Relaxed structures: AgCu2Sn

In AgCu2Sn, every Cu atom was replaced by Pd or Au. Each began in the structure of AgCu2Sn, and the atoms and the lattice relaxed within its symmetry.

AgPd2Sn (F-43m), unstable to distortion according to a learned potential, relaxed in PBE (GPAW):
{"group": "F-43m", "cell": {"a": 6.515}, "sites": [["Ag", "4c", 0.25, 0.25, 0.25], ["Pd", "4b", 0, 0, 0.5], ["Pd", "4d", 0.25, 0.25, 0.75], ["Sn", "4a", 0, 0, 0]]}

AgPd2Sn (F-43m), unstable to distortion according to a learned potential, relaxed in LDA (Quantum ESPRESSO):
{"group": "F-43m", "cell": {"a": 6.34}, "sites": [["Ag", "4c", 0.25, 0.25, 0.25], ["Pd", "4b", 0, 0, 0.5], ["Pd", "4d", 0.25, 0.25, 0.75], ["Sn", "4a", 0, 0, 0]]}

AgAu2Sn (F-43m), unstable to distortion according to a learned potential, relaxed in PBE (GPAW):
{"group": "F-43m", "cell": {"a": 6.819}, "sites": [["Ag", "4c", 0.25, 0.25, 0.25], ["Au", "4b", 0, 0, 0.5], ["Au", "4d", 0.25, 0.25, 0.75], ["Sn", "4a", 0, 0, 0]]}

AgAu2Sn (F-43m), unstable to distortion according to a learned potential, relaxed in LDA (Quantum ESPRESSO):
{"group": "F-43m", "cell": {"a": 6.598}, "sites": [["Ag", "4c", 0.25, 0.25, 0.25], ["Au", "4b", 0, 0, 0.5], ["Au", "4d", 0.25, 0.25, 0.75], ["Sn", "4a", 0, 0, 0]]}

AgAu2Sn (F-43m), held on the lattice of AgCu2Sn, relaxed in PBE (GPAW):
{"group": "F-43m", "cell": {"a": 6.412}, "sites": [["Ag", "4c", 0.25, 0.25, 0.25], ["Au", "4b", 0, 0, 0.5], ["Au", "4d", 0.25, 0.25, 0.75], ["Sn", "4a", 0, 0, 0]]}

AgAu2Sn (F-43m), held on the lattice of AgCu2Sn, relaxed in LDA (Quantum ESPRESSO):
{"group": "F-43m", "cell": {"a": 6.204}, "sites": [["Ag", "4c", 0.25, 0.25, 0.25], ["Au", "4b", 0, 0, 0.5], ["Au", "4d", 0.25, 0.25, 0.75], ["Sn", "4a", 0, 0, 0]]}
